Relaxed structures: K3SbO4

In K3SbO4, a fraction x of the K atoms was replaced by Na. Every composition used one cell of 16 atoms with 6 of these sites, and the atoms and the lattice relaxed.

Na3SbO4 (P2/c), relaxed in PBEsol (VASP):
{"group": "P2/c", "cell": {"a": 5.809, "b": 6.602, "c": 5.452, "beta": 109.51}, "sites": [["Na", "2e", 0, 0.125, 0.25], ["Na", "2e", 0, 0.3963, 0.75], ["Na", "2f", 0.5, 0.3854, 0.25], ["O", "4g", 0.2715, 0.3332, 0.5411], ["O", "4g", 0.3034, 0.0968, 0.0007], ["Sb", "2f", 0.5, 0.1309, 0.75]]}
